Fe2AgMg3 (P4/mmm)

This crystal was built from Fe2AgAl3 (P4/mmm) by replacing Al by Mg.

The geometry is from PBEsol (our DFT code, 420 eV cutoff) under symmetry constraints. Values from the hybrid HSE06 (our DFT code) and the machine-learned potential MACE-MPA-0 follow a separate relaxation.

Computing times, on virtual CPUs of a shared AMD EPYC server
Method | k-points | One run
PBEsol (our DFT code) | 13×13×4 | 47 s on 1 CPU
r2SCAN (GPAW) | 13×13×4 | not given
HSE06 (our DFT code) | 11×11×3 | 44 s on 8 CPUs
HSE03 (our DFT code) | 11×11×3 | 36 s on 8 CPUs
MACE-MPA-0 | n/a | under 1 s on 1 CPU
PBEsol+DMFT (w2dynamics) | 16×16×4 | not given
One run is the wall time to compute the 6-atom cell from scratch, at fixed geometry with those k-points, plus any analysis of its bands, orbitals and charges, which differs between methods. DMFT's k-points and times are for primitive cells, which can have fewer atoms, and one run covers its bands and all the iterations of its loop.

The cell's proportions changed by 26% as it relaxed. A machine-learned potential finds that this structure, once disturbed, distorts and gains at least 42 meV per atom. HSE06 tends to make a metal's bands too wide and its moments too large, so a GGA is often nearer to measurement. The spins were started parallel, and another order may lie lower.

Method | Formation energy (eV/atom) | Spin moment per atom (μB) | Volume per atom (Å³) | Bulk modulus (GPa)
PBEsol | 0.181 | 0.75 | 15.60 | 82
HSE06 | n/a | 0.98 | n/a | n/a
MACE-MPA-0 | 0.146 | n/a | 16.32 | 73

It has no band gap in PBEsol, and the states at the Fermi level are mainly Fe d. It has none in HSE06 or HSE03 either. The force field EAM disagrees on the volume per atom, giving 17.63 Å³. Dynamical mean-field theory (PBEsol+DMFT in w2dynamics; U = 6.6 eV and J = 0.82 eV on Fe d) describes the paramagnet at 600 K. Such results depend on U and J. The paramagnet is a bad metal, in which d electrons of Fe scatter too strongly to form quasiparticles, so it has no mass enhancement. It has unscreened d moments of up to 2.1 μB.

At 0 K, PBEsol finds no imaginary vibration at the zone centre, though HSE06 finds it unstable, with imaginary vibration at the zone centre (down to 125i cm⁻¹). In PBEsol it is unstable against its elements.

data_Fe2AgMg3
_symmetry_space_group_name_H-M 'P4/mmm'
_symmetry_Int_Tables_number 123
_cell_length_a 2.815
_cell_length_b 2.815
_cell_length_c 11.811
_cell_angle_alpha 90
_cell_angle_beta 90
_cell_angle_gamma 90
loop_
_atom_site_label
_atom_site_fract_x
_atom_site_fract_y
_atom_site_fract_z
Mg1 0.5 0.5 0.5
Mg2 0.5 0.5 0.1807
Fe1 0 0 0.3397
Ag1 0 0 0